Relaxed structures: ZrI4

Biaxial strain was applied to ZrI4 in the (001) plane. Positive strain is tensile. The atoms and the rest of the lattice relaxed, so that the only stress is the imposed one.

ZrI4 (P-43m), relaxed in rev-vdW-DF2 (VASP):
{"group": "P-43m", "cell": {"a": 6.145}, "sites": [["I", "4e", 0.2529, 0.2529, 0.2529], ["Zr", "1a", 0, 0, 0]]}

ZrI4 (P-43m), relaxed in LDA (GPAW):
{"group": "P-43m", "cell": {"a": 5.936}, "sites": [["I", "4e", 0.2581, 0.2581, 0.2581], ["Zr", "1a", 0, 0, 0]]}

ZrI4 (P-43m), -2% biaxial strain in the (001) plane, relaxed in rev-vdW-DF2 (VASP):
{"group": "P-42m", "cell": {"a": 6.022, "c": 6.236}, "sites": [["I", "4n", 0.2554, 0.2554, 0.2537], ["Zr", "1a", 0, 0, 0]]}

ZrI4 (P-43m), -2% biaxial strain in the (001) plane, relaxed in LDA (GPAW):
{"group": "P-42m", "cell": {"a": 5.817, "c": 6.041}, "sites": [["I", "4n", 0.2602, 0.2602, 0.2591], ["Zr", "1a", 0, 0, 0]]}

ZrI4 (P-43m), -1% biaxial strain in the (001) plane, relaxed in rev-vdW-DF2 (VASP):
{"group": "P-42m", "cell": {"a": 6.084, "c": 6.191}, "sites": [["I", "4n", 0.2541, 0.2541, 0.2533], ["Zr", "1a", 0, 0, 0]]}

ZrI4 (P-43m), -1% biaxial strain in the (001) plane, relaxed in LDA (GPAW):
{"group": "P-42m", "cell": {"a": 5.877, "c": 5.988}, "sites": [["I", "4n", 0.2591, 0.2591, 0.2585], ["Zr", "1a", 0, 0, 0]]}

ZrI4 (P-43m), +1% biaxial strain in the (001) plane, relaxed in rev-vdW-DF2 (VASP):
{"group": "P-42m", "cell": {"a": 6.207, "c": 6.102}, "sites": [["I", "4n", 0.2515, 0.2515, 0.2525], ["Zr", "1a", 0, 0, 0]]}

ZrI4 (P-43m), +1% biaxial strain in the (001) plane, relaxed in LDA (GPAW):
{"group": "P-42m", "cell": {"a": 5.996, "c": 5.883}, "sites": [["I", "4n", 0.2569, 0.2569, 0.2577], ["Zr", "1a", 0, 0, 0]]}

ZrI4 (P-43m), +2% biaxial strain in the (001) plane, relaxed in rev-vdW-DF2 (VASP) (doubtful):
{"group": "P-42m", "cell": {"a": 6.268, "c": 6.061}, "sites": [["I", "4n", 0.2501, 0.2501, 0.2522], ["Zr", "1a", 0, 0, 0]]}

ZrI4 (P-43m), +2% biaxial strain in the (001) plane, relaxed in LDA (GPAW):
{"group": "P-42m", "cell": {"a": 6.055, "c": 5.832}, "sites": [["I", "4n", 0.2557, 0.2557, 0.2574], ["Zr", "1a", 0, 0, 0]]}

ZrI4 (P-43m), +2% biaxial strain in the (001) plane, other dimensions held, relaxed in rev-vdW-DF2 (VASP):
{"group": "P-42m", "cell": {"a": 6.268, "c": 6.145}, "sites": [["I", "4n", 0.2493, 0.2493, 0.2507], ["Zr", "1a", 0, 0, 0]]}

ZrI4 (P-43m), +2% biaxial strain in the (001) plane, other dimensions held, relaxed in LDA (GPAW):
{"group": "P-42m", "cell": {"a": 6.055, "c": 5.936}, "sites": [["I", "4n", 0.2545, 0.2545, 0.2556], ["Zr", "1a", 0, 0, 0]]}
